Relaxed structures: Sn2Ge4SiC

A uniaxial stress strained Sn2Ge4SiC along [001]. Positive strain is tensile. Indices refer to the conventional cell of the ordered crystal (Fmm2). The atoms and the rest of the lattice relaxed, so that the only stress is the imposed one.

Sn2Ge4SiC (Fmm2), relaxed in AM05 (VASP):
{"group": "Fmm2", "cell": {"a": 7.88, "b": 7.981, "c": 11.202}, "sites": [["C", "4a", 0, 0, 0.2405], ["Ge", "8b", 0.25, 0.25, 0.0106], ["Ge", "8d", 0.2164, 0, 0.1367], ["Si", "4a", 0, 0, 0.7408], ["Sn", "8c", 0, 0.2205, 0.362]]}

Sn2Ge4SiC (Fmm2), relaxed in vdW-DF2 (VASP):
{"group": "Fmm2", "cell": {"a": 8.2, "b": 8.299, "c": 11.706}, "sites": [["C", "4a", 0, 0, 0.2408], ["Ge", "8b", 0.25, 0.25, 0.0099], ["Ge", "8d", 0.2172, 0, 0.1369], ["Si", "4a", 0, 0, 0.7425], ["Sn", "8c", 0, 0.2213, 0.3616]]}

Sn2Ge4SiC (Fmm2), relaxed in HSE03 (our DFT code):
{"group": "Fmm2", "cell": {"a": 7.868, "b": 7.968, "c": 11.19}, "sites": [["C", "4a", 0, 0, 0.2402], ["Ge", "8b", 0.25, 0.25, 0.0105], ["Ge", "8d", 0.2161, 0, 0.1367], ["Si", "4a", 0, 0, 0.7415], ["Sn", "8c", 0, 0.2202, 0.3621]]}

Sn2Ge4SiC (Fmm2), +0.8% uniaxial strain along [001], relaxed in r2SCAN (our DFT code):
{"group": "Fmm2", "cell": {"a": 7.85, "b": 7.944, "c": 11.279}, "sites": [["C", "4a", 0, 0, 0.2399], ["Ge", "8b", 0.25, 0.25, 0.0106], ["Ge", "8d", 0.2168, 0, 0.1363], ["Si", "4a", 0, 0, 0.7413], ["Sn", "8c", 0, 0.2209, 0.3625]]}

Sn2Ge4SiC (Fmm2), +0.8% uniaxial strain along [001], relaxed in PBEsol (our DFT code):
{"group": "Fmm2", "cell": {"a": 7.832, "b": 7.931, "c": 11.243}, "sites": [["C", "4a", 0, 0, 0.2401], ["Ge", "8b", 0.25, 0.25, 0.0108], ["Ge", "8d", 0.2158, 0, 0.1368], ["Si", "4a", 0, 0, 0.7407], ["Sn", "8c", 0, 0.2204, 0.362]]}

Sn2Ge4SiC (Fmm2), +0.8% uniaxial strain along [001], relaxed in AM05 (VASP):
{"group": "Fmm2", "cell": {"a": 7.861, "b": 7.962, "c": 11.291}, "sites": [["C", "4a", 0, 0, 0.2406], ["Ge", "8b", 0.25, 0.25, 0.0105], ["Ge", "8d", 0.2164, 0, 0.1367], ["Si", "4a", 0, 0, 0.7409], ["Sn", "8c", 0, 0.2205, 0.3621]]}

Sn2Ge4SiC (Fmm2), +0.8% uniaxial strain along [001], relaxed in vdW-DF2 (VASP):
{"group": "Fmm2", "cell": {"a": 8.18, "b": 8.286, "c": 11.802}, "sites": [["C", "4a", 0, 0, 0.2408], ["Ge", "8b", 0.25, 0.25, 0.0099], ["Ge", "8d", 0.2172, 0, 0.1369], ["Si", "4a", 0, 0, 0.7424], ["Sn", "8c", 0, 0.2214, 0.3616]]}

Sn2Ge4SiC (Fmm2), +0.8% uniaxial strain along [001], relaxed in HSE06 (our DFT code):
{"group": "Fmm2", "cell": {"a": 7.838, "b": 7.938, "c": 11.261}, "sites": [["C", "4a", 0, 0, 0.2402], ["Ge", "8b", 0.25, 0.25, 0.0104], ["Ge", "8d", 0.2162, 0, 0.1366], ["Si", "4a", 0, 0, 0.7416], ["Sn", "8c", 0, 0.2202, 0.3622]]}

Sn2Ge4SiC (Fmm2), +1.6% uniaxial strain along [001], relaxed in r2SCAN (our DFT code):
{"group": "Fmm2", "cell": {"a": 7.833, "b": 7.927, "c": 11.369}, "sites": [["C", "4a", 0, 0, 0.2399], ["Ge", "8b", 0.25, 0.25, 0.0106], ["Ge", "8d", 0.2168, 0, 0.1363], ["Si", "4a", 0, 0, 0.7413], ["Sn", "8c", 0, 0.221, 0.3625]]}

Sn2Ge4SiC (Fmm2), +1.6% uniaxial strain along [001], relaxed in PBEsol (our DFT code):
{"group": "Fmm2", "cell": {"a": 7.814, "b": 7.912, "c": 11.333}, "sites": [["C", "4a", 0, 0, 0.2402], ["Ge", "8b", 0.25, 0.25, 0.0108], ["Ge", "8d", 0.2158, 0, 0.1368], ["Si", "4a", 0, 0, 0.7407], ["Sn", "8c", 0, 0.2204, 0.362]]}

Sn2Ge4SiC (Fmm2), +1.6% uniaxial strain along [001], relaxed in AM05 (VASP):
{"group": "Fmm2", "cell": {"a": 7.843, "b": 7.944, "c": 11.381}, "sites": [["C", "4a", 0, 0, 0.2406], ["Ge", "8b", 0.25, 0.25, 0.0105], ["Ge", "8d", 0.2164, 0, 0.1367], ["Si", "4a", 0, 0, 0.7409], ["Sn", "8c", 0, 0.2205, 0.3621]]}

Sn2Ge4SiC (Fmm2), +1.6% uniaxial strain along [001], relaxed in vdW-DF2 (VASP):
{"group": "Fmm2", "cell": {"a": 8.162, "b": 8.272, "c": 11.895}, "sites": [["C", "4a", 0, 0, 0.2408], ["Ge", "8b", 0.25, 0.25, 0.0099], ["Ge", "8d", 0.2172, 0, 0.137], ["Si", "4a", 0, 0, 0.7424], ["Sn", "8c", 0, 0.2214, 0.3615]]}

Sn2Ge4SiC (Fmm2), +1.6% uniaxial strain along [001], relaxed in HSE06 (our DFT code):
{"group": "Fmm2", "cell": {"a": 7.822, "b": 7.92, "c": 11.35}, "sites": [["C", "4a", 0, 0, 0.2402], ["Ge", "8b", 0.25, 0.25, 0.0103], ["Ge", "8d", 0.2162, 0, 0.1366], ["Si", "4a", 0, 0, 0.7415], ["Sn", "8c", 0, 0.2202, 0.3622]]}

Sn2Ge4SiC (Fmm2), +2.4% uniaxial strain along [001], relaxed in r2SCAN (our DFT code):
{"group": "Fmm2", "cell": {"a": 7.817, "b": 7.91, "c": 11.459}, "sites": [["C", "4a", 0, 0, 0.24], ["Ge", "8b", 0.25, 0.25, 0.0105], ["Ge", "8d", 0.2168, 0, 0.1363], ["Si", "4a", 0, 0, 0.7413], ["Sn", "8c", 0, 0.221, 0.3625]]}

Sn2Ge4SiC (Fmm2), +2.4% uniaxial strain along [001], relaxed in PBEsol (our DFT code):
{"group": "Fmm2", "cell": {"a": 7.796, "b": 7.895, "c": 11.422}, "sites": [["C", "4a", 0, 0, 0.2402], ["Ge", "8b", 0.25, 0.25, 0.0107], ["Ge", "8d", 0.2157, 0, 0.1368], ["Si", "4a", 0, 0, 0.7407], ["Sn", "8c", 0, 0.2204, 0.362]]}

Sn2Ge4SiC (Fmm2), +2.4% uniaxial strain along [001], relaxed in AM05 (VASP):
{"group": "Fmm2", "cell": {"a": 7.825, "b": 7.927, "c": 11.471}, "sites": [["C", "4a", 0, 0, 0.2406], ["Ge", "8b", 0.25, 0.25, 0.0104], ["Ge", "8d", 0.2163, 0, 0.1368], ["Si", "4a", 0, 0, 0.7409], ["Sn", "8c", 0, 0.2205, 0.3621]]}

Sn2Ge4SiC (Fmm2), +2.4% uniaxial strain along [001], relaxed in vdW-DF2 (VASP):
{"group": "Fmm2", "cell": {"a": 8.144, "b": 8.259, "c": 11.989}, "sites": [["C", "4a", 0, 0, 0.2409], ["Ge", "8b", 0.25, 0.25, 0.01], ["Ge", "8d", 0.2172, 0, 0.137], ["Si", "4a", 0, 0, 0.7423], ["Sn", "8c", 0, 0.2214, 0.3614]]}

Sn2Ge4SiC (Fmm2), +2.4% uniaxial strain along [001], relaxed in HSE06 (our DFT code):
{"group": "Fmm2", "cell": {"a": 7.805, "b": 7.904, "c": 11.44}, "sites": [["C", "4a", 0, 0, 0.2402], ["Ge", "8b", 0.25, 0.25, 0.0103], ["Ge", "8d", 0.2162, 0, 0.1367], ["Si", "4a", 0, 0, 0.7415], ["Sn", "8c", 0, 0.2202, 0.3622]]}

Sn2Ge4SiC (Fmm2), +2.4% uniaxial strain along [001], relaxed in HSE03 (our DFT code):
{"group": "Fmm2", "cell": {"a": 7.818, "b": 7.917, "c": 11.458}, "sites": [["C", "4a", 0, 0, 0.2403], ["Ge", "8b", 0.25, 0.25, 0.0103], ["Ge", "8d", 0.2162, 0, 0.1367], ["Si", "4a", 0, 0, 0.7415], ["Sn", "8c", 0, 0.2203, 0.3621]]}

Sn2Ge4SiC (Fmm2), +2.4% uniaxial strain along [001], other dimensions held, relaxed in r2SCAN (our DFT code):
{"group": "Fmm2", "cell": {"a": 7.869, "b": 7.961, "c": 11.459}, "sites": [["C", "4a", 0, 0, 0.24], ["Ge", "8b", 0.25, 0.25, 0.0104], ["Ge", "8d", 0.2168, 0, 0.1363], ["Si", "4a", 0, 0, 0.7415], ["Sn", "8c", 0, 0.2209, 0.3625]]}

Sn2Ge4SiC (Fmm2), +2.4% uniaxial strain along [001], other dimensions held, relaxed in PBEsol (our DFT code):
{"group": "Fmm2", "cell": {"a": 7.851, "b": 7.95, "c": 11.422}, "sites": [["C", "4a", 0, 0, 0.2402], ["Ge", "8b", 0.25, 0.25, 0.0106], ["Ge", "8d", 0.2157, 0, 0.1368], ["Si", "4a", 0, 0, 0.7409], ["Sn", "8c", 0, 0.2203, 0.362]]}

Sn2Ge4SiC (Fmm2), +2.4% uniaxial strain along [001], other dimensions held, relaxed in AM05 (VASP):
{"group": "Fmm2", "cell": {"a": 7.88, "b": 7.981, "c": 11.471}, "sites": [["C", "4a", 0, 0, 0.2406], ["Ge", "8b", 0.25, 0.25, 0.0103], ["Ge", "8d", 0.2163, 0, 0.1368], ["Si", "4a", 0, 0, 0.7411], ["Sn", "8c", 0, 0.2204, 0.362]]}

Sn2Ge4SiC (Fmm2), +2.4% uniaxial strain along [001], other dimensions held, relaxed in vdW-DF2 (VASP):
{"group": "Fmm2", "cell": {"a": 8.198, "b": 8.299, "c": 11.989}, "sites": [["C", "4a", 0, 0, 0.2409], ["Ge", "8b", 0.25, 0.25, 0.0098], ["Ge", "8d", 0.217, 0, 0.1371], ["Si", "4a", 0, 0, 0.7424], ["Sn", "8c", 0, 0.2214, 0.3615]]}

Sn2Ge4SiC (Fmm2), +2.4% uniaxial strain along [001], other dimensions held, relaxed in HSE06 (our DFT code):
{"group": "Fmm2", "cell": {"a": 7.856, "b": 7.956, "c": 11.44}, "sites": [["C", "4a", 0, 0, 0.2403], ["Ge", "8b", 0.25, 0.25, 0.0102], ["Ge", "8d", 0.2162, 0, 0.1367], ["Si", "4a", 0, 0, 0.7417], ["Sn", "8c", 0, 0.2201, 0.3622]]}
